Relaxed structures: Mg3La3AuIn2

One point defect at a time was put into Mg3La3AuIn2: In vacancy; Mg-on-In antisite; La vacancy. The perfect cell has 27 atoms. Its lattice was held, and the atoms relaxed.

Mg3La3AuIn2 (P31m), relaxed in r2SCAN:
{"group": "P31m", "cell": {"a": 7.802, "c": 4.727}, "sites": [["Au", "1a", 0, 0, 0.9999], ["In", "2b", "1/3", "2/3", 0.5001], ["La", "3c", 0, 0.5938, 0], ["Mg", "3c", 0, 0.2311, 0.5]]}

Mg3La3AuIn2 (started in P31m), relaxed in PBEsol:
{"group": "P-62m", "cell": {"a": 7.654, "c": 4.709}, "sites": [["Au", "1a", 0, 0, 0], ["In", "2d", "1/3", "2/3", 0.5], ["La", "3f", 0, 0.5934, 0], ["Mg", "3g", 0, 0.2322, 0.5]]}

Mg3La3AuIn2 (P31m), relaxed in r2SCAN+SOC:
{"group": "P31m", "cell": {"a": 7.792, "c": 4.723}, "sites": [["Au", "1a", 0, 0, 0.0001], ["In", "2b", "1/3", "2/3", 0.5], ["La", "3c", 0, 0.4056, 0.9999], ["Mg", "3c", 0, 0.7695, 0.5]]}

A neutral In vacancy in Mg3La3AuIn2 (P31m), 27-atom cell, relaxed in r2SCAN:
{"group": "R3", "cell": {"a": 13.514, "c": 14.182}, "sites": [["Au", "9b", 0, 0.6668, 0.3333], ["In", "3a", 0, 0, 0.17], ["In", "3a", 0, 0, 0.8302], ["In", "9b", 0.0014, 0.3333, 0.8333], ["La", "9b", 0.197, 0.0626, 0.0004], ["La", "9b", 0.1973, 0.4684, 0.0038], ["La", "9b", 0.1976, 0.0624, 0.6623], ["Mg", "9b", 0.067, 0.5868, 0.1662], ["Mg", "9b", 0.0756, 0.8205, 0.1682], ["Mg", "9b", 0.0767, 0.5852, 0.4991]]}

A neutral In vacancy in Mg3La3AuIn2 (P31m), 27-atom cell, relaxed in PBEsol:
{"group": "R3", "cell": {"a": 13.257, "c": 14.126}, "sites": [["Au", "9b", 0.0004, 0.6675, 0.3333], ["In", "3a", 0, 0, 0.1678], ["In", "3a", 0, 0, 0.8321], ["In", "9b", 0.0007, 0.3338, 0.8333], ["La", "9b", 0.1968, 0.061, 0.3363], ["La", "9b", 0.1968, 0.0619, 0.6633], ["La", "9b", 0.1978, 0.0624, 0.0002], ["Mg", "9b", 0.0712, 0.5874, 0.1663], ["Mg", "9b", 0.0764, 0.8211, 0.1674], ["Mg", "9b", 0.0769, 0.5859, 0.4998]]}

A neutral In vacancy in Mg3La3AuIn2 (P31m), 27-atom cell, relaxed in r2SCAN+SOC:
{"group": "R3", "cell": {"a": 13.496, "c": 14.169}, "sites": [["Au", "9b", 0.0002, 0.6667, 0.6667], ["In", "3a", 0, 0, 0.4969], ["In", "3a", 0, 0, 0.8367], ["In", "9b", 0.0001, 0.3346, 0.1667], ["La", "9b", 0.1972, 0.0629, 0.6671], ["La", "9b", 0.1975, 0.468, 0.6704], ["La", "9b", 0.1978, 0.063, 0.329], ["Mg", "9b", 0.0666, 0.5869, 0.8328], ["Mg", "9b", 0.0754, 0.8201, 0.8347], ["Mg", "9b", 0.0766, 0.5853, 0.1658]]}

A neutral Mg-on-In antisite in Mg3La3AuIn2 (P31m), 27-atom cell, relaxed in r2SCAN:
{"group": "R3", "cell": {"a": 13.514, "c": 14.182}, "sites": [["Au", "9b", 0.0004, 0.6681, 0.9999], ["In", "3a", 0, 0, 0.1685], ["In", "3a", 0, 0, 0.831], ["In", "9b", 0.0006, 0.3323, 0.5], ["La", "9b", 0.1952, 0.4656, 0.9983], ["La", "9b", 0.1957, 0.4653, 0.3349], ["La", "9b", 0.1972, 0.0626, 0.0002], ["Mg", "3a", 0, 0, 0.5003], ["Mg", "9b", 0.0741, 0.5903, 0.1672], ["Mg", "9b", 0.0766, 0.5899, 0.8333], ["Mg", "9b", 0.0776, 0.5885, 0.4997]]}

A neutral Mg-on-In antisite in Mg3La3AuIn2 (P31m), 27-atom cell, relaxed in PBEsol:
{"group": "R3", "cell": {"a": 13.257, "c": 14.126}, "sites": [["Au", "9b", 0.0003, 0.6655, 0.6666], ["In", "3a", 0, 0, 0.1665], ["In", "3a", 0, 0, 0.8326], ["In", "9b", 0.0002, 0.3315, 0.5], ["La", "9b", 0.1954, 0.4673, 0.9981], ["La", "9b", 0.1965, 0.4661, 0.3352], ["La", "9b", 0.1977, 0.0624, 0.0002], ["Mg", "3a", 0, 0, 0.5005], ["Mg", "9b", 0.0743, 0.5899, 0.1672], ["Mg", "9b", 0.077, 0.5894, 0.8329], ["Mg", "9b", 0.0776, 0.5876, 0.5]]}

A neutral Mg-on-In antisite in Mg3La3AuIn2 (P31m), 27-atom cell, relaxed in r2SCAN+SOC:
{"group": "R3", "cell": {"a": 13.496, "c": 14.169}, "sites": [["Au", "9b", 0.0003, 0.6682, 0.6666], ["In", "3a", 0, 0, 0.4975], ["In", "3a", 0, 0, 0.8354], ["In", "9b", 0.0006, 0.3322, 0.1667], ["La", "9b", 0.1954, 0.4652, 0.6649], ["La", "9b", 0.196, 0.465, 0.0015], ["La", "9b", 0.1974, 0.0629, 0.6669], ["Mg", "3a", 0, 0, 0.1668], ["Mg", "9b", 0.0737, 0.5904, 0.8339], ["Mg", "9b", 0.0764, 0.5901, 0.4999], ["Mg", "9b", 0.0775, 0.5886, 0.1663]]}

A neutral La vacancy in Mg3La3AuIn2 (P31m), 27-atom cell, relaxed in r2SCAN:
26
Lattice="7.8023 0 4.7273 -3.9012 6.757 4.7273 -3.9012 -6.757 4.7273" pbc="T T T"
Mg 0.933 -1.545 2.308
Mg 0.933 1.545 2.308
Mg -1.806 0 2.39
La -1.577 -2.705 4.734
Au 0.036 0 4.692
La 3.179 0 4.704
Au 7.645 0 4.74
La -1.577 2.705 4.734
In 0.019 -4.543 7.044
In 0.019 4.543 7.044
In -3.9 -2.224 7.113
In 3.895 -2.245 7.11
Mg 0.916 -1.547 7.07
Mg -1.791 0 7.112
Mg 0.916 1.547 7.07
In -3.9 2.224 7.113
In 3.895 2.245 7.11
La -1.573 -2.745 9.434
La -1.573 2.745 9.434
La 2.257 -3.96 9.47
Au 0.032 0 9.466
La 3.178 0 9.492
La 2.257 3.96 9.47
Mg -1.811 0 11.77
Mg 0.918 -1.542 11.899
Mg 0.918 1.542 11.899

A neutral La vacancy in Mg3La3AuIn2 (P31m), 27-atom cell, relaxed in PBEsol:
26
Lattice="7.654 0 4.7088 -3.827 6.6285 4.7088 -3.827 -6.6285 4.7088" pbc="T T T"
Mg 0.912 -1.527 2.299
Mg 0.912 1.527 2.299
Mg -1.782 0 2.382
La -1.564 -2.658 4.721
Au 0.034 0 4.678
La 3.134 0 4.68
Au 7.508 0 4.723
La -1.564 2.658 4.721
In 0.02 -4.461 6.995
Mg 0.904 -1.53 7.038
Mg 0.904 1.53 7.038
In 0.02 4.461 6.995
In -3.833 -2.172 7.108
In 3.82 -2.199 7.082
Mg -1.761 0 7.093
In -3.833 2.172 7.108
In 3.82 2.199 7.082
La 2.215 -3.888 9.432
La -1.53 -2.712 9.392
Au 0.036 0 9.425
La -1.53 2.712 9.392
La 2.215 3.888 9.432
La 3.122 0 9.455
Mg -1.777 0 11.712
Mg 0.9 -1.524 11.857
Mg 0.9 1.524 11.857

A neutral La vacancy in Mg3La3AuIn2 (P31m), 27-atom cell, relaxed in r2SCAN+SOC:
26
Lattice="7.7922 0 4.7229 -3.8961 6.7482 4.7229 -3.8961 -6.7482 4.7229" pbc="T T T"
Mg 0.931 -1.537 2.301
Mg 0.931 1.537 2.301
Mg -1.798 0 2.387
La -1.568 -2.7 4.726
Au 0.038 0 4.688
La 3.169 0 4.7
Au 7.629 0 4.737
La -1.568 2.7 4.726
In 0.017 -4.533 7.045
In 0.017 4.533 7.045
In -3.891 -2.22 7.097
In 3.888 -2.243 7.105
Mg 0.913 -1.542 7.064
Mg -1.782 0 7.103
Mg 0.913 1.542 7.064
In -3.891 2.22 7.097
In 3.888 2.243 7.105
La -1.573 -2.732 9.428
La -1.573 2.732 9.428
La 2.255 -3.962 9.462
Au 0.031 0 9.459
La 3.167 0 9.48
La 2.255 3.962 9.462
Mg -1.805 0 11.763
Mg 0.915 -1.535 11.892
Mg 0.915 1.535 11.892
